Relaxed structures: Ti3InN

The amount of Cl in Ti3InN was varied, by putting it in place of one N atom in cells of 45 and 20 atoms. In each cell the atoms and the lattice relaxed.

Ti3InN (Pm-3m), relaxed in revPBE0 (our DFT code):
{"group": "Pm-3m", "cell": {"a": 4.174}, "sites": [["In", "1a", 0, 0, 0], ["N", "1b", 0.5, 0.5, 0.5], ["Ti", "3c", 0, 0.5, 0.5]]}

Cl substituting for N in Ti3InN (Pm-3m), 11.1% Cl, spin-polarized, relaxed in PBEsol (our DFT code):
{"group": "R-3", "cell": {"a": 10.231, "c": 21.824}, "sites": [["Cl", "3b", 0, 0, 0.5], ["In", "3a", 0, 0, 0], ["In", "6c", 0, 0, 0.3342], ["In", "18f", 0.0008, 0.6691, 0.5551], ["N", "6c", 0, 0, 0.1659], ["N", "18f", 0.0033, 0.6576, 0.387], ["Ti", "9e", 0, 0.5, 0], ["Ti", "18f", 0.0006, 0.8184, 0.4394], ["Ti", "18f", 0.0017, 0.5079, 0.6669], ["Ti", "18f", 0.0026, 0.8376, 0.7776], ["Ti", "18f", 0.0033, 0.1671, 0.8895]]}

Cl substituting for N in Ti3InN (Pm-3m), 11.1% Cl, spin-polarized, relaxed in r2SCAN (our DFT code) (doubtful):
{"group": "R-3", "cell": {"a": 10.337, "c": 22.043}, "sites": [["Cl", "3b", 0, 0, 0.5], ["In", "3a", 0, 0, 0], ["In", "6c", 0, 0, 0.3342], ["In", "18f", 0.0007, 0.6683, 0.5551], ["N", "6c", 0, 0, 0.1647], ["N", "18f", 0.0066, 0.6561, 0.3865], ["Ti", "9e", 0, 0.5, 0], ["Ti", "18f", 0, 0.8157, 0.439], ["Ti", "18f", 0.0018, 0.51, 0.6677], ["Ti", "18f", 0.0027, 0.1677, 0.8902], ["Ti", "18f", 0.003, 0.8396, 0.7781]]}

Cl substituting for N in Ti3InN (Pm-3m), 25% Cl, relaxed in PBEsol (our DFT code):
20
Lattice="4.1513 -4.1625 -4.1826 4.2597 4.3514 -4.2632 4.1578 -4.243 4.2697" pbc="T T T"
In 8.396 0.195 -8.428
N 6.266 -1.98 -6.297
N 10.475 -1.926 -6.293
Cl 6.32 2.277 -6.337
Ti 8.36 -1.881 -6.167
In 8.345 -4.102 -4.162
Ti 6.136 -1.942 -4.18
In 4.191 0.101 -4.205
In 8.399 0.155 -4.202
Ti 6.119 2.118 -4.067
Ti 8.203 -1.842 -2.253
Ti 10.291 -4.248 -2.154
Ti 6.392 -4.163 -2.118
N 6.269 -2.021 -2.07
Ti 6.147 0.122 -2.022
Ti 2.248 0.207 -1.987
Ti 4.336 -2.2 -1.888
Ti 6.42 -6.159 -0.074
Ti 6.403 -2.099 0.04
Ti 4.179 -2.16 2.026

Cl substituting for N in Ti3InN (Pm-3m), 25% Cl, relaxed in SG4 (VASP):
20
Lattice="4.1539 -4.17 -4.1842 4.2568 4.3507 -4.2618 4.1656 -4.2477 4.2735" pbc="T T T"
In 8.396 0.187 -8.428
N 6.267 -1.988 -6.297
N 10.479 -1.937 -6.292
Cl 6.319 2.272 -6.336
Ti 8.363 -1.889 -6.166
In 8.35 -4.112 -4.161
Ti 6.14 -1.945 -4.179
In 4.19 0.097 -4.205
In 8.402 0.148 -4.199
Ti 6.123 2.116 -4.064
Ti 10.299 -4.26 -2.154
Ti 8.208 -1.851 -2.249
Ti 6.394 -4.171 -2.119
N 6.273 -2.027 -2.069
Ti 6.153 0.117 -2.018
Ti 2.248 0.205 -1.983
Ti 4.338 -2.203 -1.888
Ti 6.424 -6.17 -0.073
Ti 6.406 -2.109 0.042
Ti 4.184 -2.165 2.029

Cl substituting for N in Ti3InN (Pm-3m), 25% Cl, relaxed in LDA (CP2K):
20
Lattice="4.1033 -4.127 -4.1388 4.2312 4.3296 -4.2132 4.1128 -4.2017 4.223" pbc="T T T"
In 8.32 0.209 -8.335
Cl 6.268 2.272 -6.265
N 6.204 -1.956 -6.228
N 10.376 -1.892 -6.223
Ti 8.28 -1.864 -6.078
In 4.152 0.108 -4.159
In 8.324 0.172 -4.154
In 8.261 -4.057 -4.116
Ti 6.067 -1.926 -4.135
Ti 6.053 2.111 -4.019
Ti 8.127 -1.822 -2.246
Ti 10.199 -4.194 -2.135
Ti 6.315 -4.121 -2.103
N 6.209 -1.993 -2.047
Ti 6.103 0.134 -1.991
Ti 2.219 0.207 -1.959
Ti 4.29 -2.164 -1.849
Ti 6.365 -6.097 -0.075
Ti 6.351 -2.06 0.041
Ti 4.138 -2.122 1.984
